Trigonal KCd2Ge2As3 from first principles

This crystal was built from KCd2Zn2As3 (R-3m) by replacing Zn by Ge.

Method
r2SCAN: meta-GGA DFT (VASP), gave the structure
PBEsol: plane-wave DFT (VASP), relaxed for itself
MACE-MPA-0: machine-learned potential, relaxed for itself

Computing times, on virtual CPUs of a shared Intel Xeon server
Method | k-points | One run
r2SCAN (VASP) | 10×10×10 | 6 min on 16 CPUs
PBEsol (VASP) | 10×10×10 | 2.6 min on 8 CPUs
r2SCAN-L (VASP) | 10×10×10 | 30 min on 12 CPUs
HSE06 (VASP) | 5×5×5 | 62 min on 16 CPUs
MACE-MPA-0 | n/a | under 1 s on 1 CPU
One run is the wall time to compute the 8-atom cell from scratch, at fixed geometry with those k-points, plus any analysis of its bands, orbitals and charges, which differs between methods.

The density of states is a broadened average over interpolated bands, and can be 20% or more from the value at the Fermi level itself.

Structure
data_KCd2Ge2As3
_symmetry_space_group_name_H-M 'R-3m'
_symmetry_Int_Tables_number 166
_cell_length_a 4.619
_cell_length_b 4.619
_cell_length_c 34.151
_cell_angle_alpha 90
_cell_angle_beta 90
_cell_angle_gamma 120
loop_
_atom_site_label
_atom_site_fract_x
_atom_site_fract_y
_atom_site_fract_z
K1 0 0 0
Ge1 0 0 0.4148
As1 0 0 0.5
As2 0 0 0.2699
Cd1 0 0 0.1931

Properties
Property | r2SCAN | PBEsol | MACE-MPA-0
Formation energy (eV/atom) | −0.036 | −0.003 | −0.052
Volume per atom (Å³) | 26.29 | 25.62 | 27.53
Density of states at E_F (states/eV per atom) | 0.25 | 0.27 | n/a

It has no band gap in r2SCAN.

Stability
At 0 K, MACE-MPA-0 finds almost no stiffness against one strain.